Crystal record: WMoN2 (P3m1)

The starting structure is that of MoN (P6_3/mmc), with 1/2 of the Mo replaced by W in one ordered arrangement.

Our DFT code relaxed the cell in PBEsol, with our DFT code's soft PAW datasets, plane waves to 420 eV, Gaussian smearing of 0.1 eV. A copy was also relaxed with the machine-learned potential MACE-MPA-0.

Computing times, on virtual CPUs of a shared Intel Xeon (Granite Rapids) server
Method | k-points | One run
PBEsol (our DFT code) | 16×16×4 | 83 s on 1 CPU
SCAN (VASP) | 16×16×4 | not given
MACE-MPA-0 | n/a | under 1 s on 1 CPU
One run is the wall time to compute the 8-atom cell from scratch, at fixed geometry with those k-points, plus any analysis of its bands, orbitals and charges, which differs between methods.

The density of states is a broadened average over interpolated bands, and can be 20% or more from the value at the Fermi level itself.

The crystal is trigonal, P3m1 (No. 156), with a = 2.833 Å, c = 11.398 Å. Its sites are N 1b (1/3, 2/3, 0.6309), 1c (2/3, 1/3, 0.3715), 1c (2/3, 1/3, 0.1279), 1b (1/3, 2/3, 0.8695); Mo 1a (0, 0, 0.2486), 1a (0, 0, 0.0021); W 1a (0, 0, 0.7513), 1a (0, 0, 0.4982).

Property | Method and value
Formation energy (eV/atom) | PBEsol gives −0.500, MACE-MPA-0 gives −0.337
Volume per atom (Å³) | PBEsol gives 9.90, MACE-MPA-0 gives 9.93
Bulk modulus (GPa) | MACE-MPA-0 gives 457
Density of states within 0.4 eV of E_F (states/eV per atom) | PBEsol gives 0.37

It has no band gap in PBEsol, and the states at the Fermi level are mainly Mo d and W d.

At 0 K, MACE-MPA-0 finds no imaginary vibration in a supercell of 32 atoms.